Relaxed structures: In2SbSe

In In2SbSe, a fraction x of the Sb atoms was replaced by Bi. Every composition used one cell of 12 atoms with 3 of these sites, and the atoms and the lattice relaxed.

In2SbSe (C2/m), relaxed in PBEsol (our DFT code):
{"group": "C2/m", "cell": {"a": 5.938, "b": 5.943, "c": 5.859, "beta": 90.13}, "sites": [["In", "2a", 0, 0, 0], ["In", "2d", 0, 0.5, 0.5], ["Sb", "2c", 0, 0, 0.5], ["Se", "2b", 0, 0.5, 0]]}

In2SbSe (C2/m), relaxed in BEEF-vdW (VASP):
{"group": "C2/m", "cell": {"a": 6.127, "b": 6.117, "c": 6.034, "beta": 90.15}, "sites": [["In", "2a", 0, 0, 0], ["In", "2d", 0, 0.5, 0.5], ["Sb", "2c", 0, 0, 0.5], ["Se", "2b", 0, 0.5, 0]]}

In2SbSe (C2/m), relaxed in r2SCAN (our DFT code):
{"group": "C2/m", "cell": {"a": 5.999, "b": 5.99, "c": 5.901, "beta": 90.14}, "sites": [["In", "2a", 0, 0, 0], ["In", "2d", 0, 0.5, 0.5], ["Sb", "2c", 0, 0, 0.5], ["Se", "2b", 0, 0.5, 0]]}

In2SbSe (C2/m), relaxed in LDA (CP2K):
{"group": "C2/m", "cell": {"a": 5.894, "b": 5.899, "c": 5.82, "beta": 90.12}, "sites": [["In", "2a", 0, 0, 0], ["In", "2d", 0, 0.5, 0.5], ["Sb", "2c", 0, 0, 0.5], ["Se", "2b", 0, 0.5, 0]]}

In6BiSb2Se3 (C2/m), unstable to distortion according to a learned potential, relaxed in BEEF-vdW (VASP):
{"group": "C2/m", "cell": {"a": 13.616, "b": 6.164, "c": 8.671, "beta": 107.74}, "sites": [["Bi", "2b", 0, 0.5, 0], ["In", "2a", 0, 0, 0], ["In", "2c", 0, 0, 0.5], ["In", "4i", 0.1695, 0.5, 0.34], ["In", "4i", 0.1697, 0.5, 0.8301], ["Sb", "4i", 0.1652, 0, 0.3338], ["Se", "2d", 0, 0.5, 0.5], ["Se", "4i", 0.1662, 0, 0.8309]]}

In6BiSb2Se3 (C2/m), unstable to distortion according to a learned potential, relaxed in r2SCAN (our DFT code):
{"group": "C2/m", "cell": {"a": 13.305, "b": 6.026, "c": 8.477, "beta": 107.69}, "sites": [["Bi", "2b", 0, 0.5, 0], ["In", "2a", 0, 0, 0], ["In", "2c", 0, 0, 0.5], ["In", "4i", 0.1691, 0.5, 0.3389], ["In", "4i", 0.1694, 0.5, 0.8304], ["Sb", "4i", 0.1652, 0, 0.3335], ["Se", "2d", 0, 0.5, 0.5], ["Se", "4i", 0.1662, 0, 0.8314]]}

In6BiSb2Se3 (C2/m), unstable to distortion according to a learned potential, relaxed in HSE12s+SOC (our DFT code):
{"group": "C2/m", "cell": {"a": 13.276, "b": 6.015, "c": 8.459, "beta": 107.55}, "sites": [["Bi", "2b", 0, 0.5, 0], ["In", "2a", 0, 0, 0], ["In", "2c", 0, 0, 0.5], ["In", "4i", 0.1697, 0.5, 0.34], ["In", "4i", 0.1697, 0.5, 0.8298], ["Sb", "4i", 0.1646, 0, 0.3332], ["Se", "2d", 0, 0.5, 0.5], ["Se", "4i", 0.1662, 0, 0.831]]}

In6BiSb2Se3 (C2/m), unstable to distortion according to a learned potential, relaxed in HSE06 (our DFT code):
{"group": "C2/m", "cell": {"a": 13.271, "b": 6.015, "c": 8.459, "beta": 107.56}, "sites": [["Bi", "2b", 0, 0.5, 0], ["In", "2a", 0, 0, 0], ["In", "2c", 0, 0, 0.5], ["In", "4i", 0.1692, 0.5, 0.3388], ["In", "4i", 0.1693, 0.5, 0.8301], ["Sb", "4i", 0.1653, 0, 0.3336], ["Se", "2d", 0, 0.5, 0.5], ["Se", "4i", 0.1661, 0, 0.8311]]}

In6BiSb2Se3 (C2/m), unstable to distortion according to a learned potential, relaxed in LDA (CP2K):
{"group": "C2/m", "cell": {"a": 13.107, "b": 5.932, "c": 8.335, "beta": 107.87}, "sites": [["Bi", "2b", 0, 0.5, 0], ["In", "2a", 0, 0, 0], ["In", "2c", 0, 0, 0.5], ["In", "4i", 0.169, 0.5, 0.3388], ["In", "4i", 0.1693, 0.5, 0.8307], ["Sb", "4i", 0.165, 0, 0.333], ["Se", "2d", 0, 0.5, 0.5], ["Se", "4i", 0.1664, 0, 0.8319]]}

In6Bi2SbSe3 (C2/m), unstable to distortion according to a learned potential, relaxed in BEEF-vdW (VASP):
{"group": "C2/m", "cell": {"a": 13.713, "b": 6.207, "c": 8.732, "beta": 107.75}, "sites": [["Bi", "4i", 0.1685, 0, 0.833], ["In", "2a", 0, 0, 0], ["In", "2c", 0, 0, 0.5], ["In", "4i", 0.1633, 0.5, 0.8261], ["In", "4i", 0.1639, 0.5, 0.3371], ["Sb", "2d", 0, 0.5, 0.5], ["Se", "2b", 0, 0.5, 0], ["Se", "4i", 0.1675, 0, 0.3358]]}

In6Bi2SbSe3 (C2/m), unstable to distortion according to a learned potential, relaxed in r2SCAN (our DFT code):
{"group": "C2/m", "cell": {"a": 13.388, "b": 6.06, "c": 8.53, "beta": 107.74}, "sites": [["Bi", "4i", 0.1685, 0, 0.8334], ["In", "2a", 0, 0, 0], ["In", "2c", 0, 0, 0.5], ["In", "4i", 0.1638, 0.5, 0.8275], ["In", "4i", 0.1642, 0.5, 0.3369], ["Sb", "2d", 0, 0.5, 0.5], ["Se", "2b", 0, 0.5, 0], ["Se", "4i", 0.1673, 0, 0.3355]]}

In6Bi2SbSe3 (C2/m), unstable to distortion according to a learned potential, relaxed in LDA (CP2K):
{"group": "C2/m", "cell": {"a": 13.178, "b": 5.963, "c": 8.382, "beta": 107.91}, "sites": [["Bi", "4i", 0.1686, 0, 0.8342], ["In", "2a", 0, 0, 0], ["In", "2c", 0, 0, 0.5], ["In", "4i", 0.164, 0.5, 0.8276], ["In", "4i", 0.1642, 0.5, 0.3362], ["Sb", "2d", 0, 0.5, 0.5], ["Se", "2b", 0, 0.5, 0], ["Se", "4i", 0.1671, 0, 0.3348]]}

In2BiSe (C2/m), relaxed in PBEsol (our DFT code):
{"group": "C2/m", "cell": {"a": 6.038, "b": 6.048, "c": 5.971, "beta": 90.21}, "sites": [["Bi", "2c", 0, 0, 0.5], ["In", "2a", 0, 0, 0], ["In", "2d", 0, 0.5, 0.5], ["Se", "2b", 0, 0.5, 0]]}

In2BiSe (C2/m), relaxed in BEEF-vdW (VASP):
{"group": "C2/m", "cell": {"a": 6.252, "b": 6.249, "c": 6.168, "beta": 90.15}, "sites": [["Bi", "2c", 0, 0, 0.5], ["In", "2a", 0, 0, 0], ["In", "2d", 0, 0.5, 0.5], ["Se", "2b", 0, 0.5, 0]]}

In2BiSe (C2/m), relaxed in r2SCAN (our DFT code):
{"group": "C2/m", "cell": {"a": 6.103, "b": 6.093, "c": 6.017, "beta": 90.19}, "sites": [["Bi", "2c", 0, 0, 0.5], ["In", "2a", 0, 0, 0], ["In", "2d", 0, 0.5, 0.5], ["Se", "2b", 0, 0.5, 0]]}

In2BiSe (C2/m), relaxed in HSE12s+SOC (our DFT code):
{"group": "C2/m", "cell": {"a": 6.116, "b": 6.09, "c": 6.009, "beta": 90.18}, "sites": [["Bi", "2c", 0, 0, 0.5], ["In", "2a", 0, 0, 0], ["In", "2d", 0, 0.5, 0.5], ["Se", "2b", 0, 0.5, 0]]}

In2BiSe (C2/m), relaxed in HSE06 (our DFT code):
{"group": "C2/m", "cell": {"a": 6.098, "b": 6.079, "c": 5.999, "beta": 90.24}, "sites": [["Bi", "2c", 0, 0, 0.5], ["In", "2a", 0, 0, 0], ["In", "2d", 0, 0.5, 0.5], ["Se", "2b", 0, 0.5, 0]]}

In2BiSe (C2/m), relaxed in LDA (CP2K):
{"group": "C2/m", "cell": {"a": 5.982, "b": 5.993, "c": 5.92, "beta": 90.16}, "sites": [["Bi", "2c", 0, 0, 0.5], ["In", "2a", 0, 0, 0], ["In", "2d", 0, 0.5, 0.5], ["Se", "2b", 0, 0.5, 0]]}
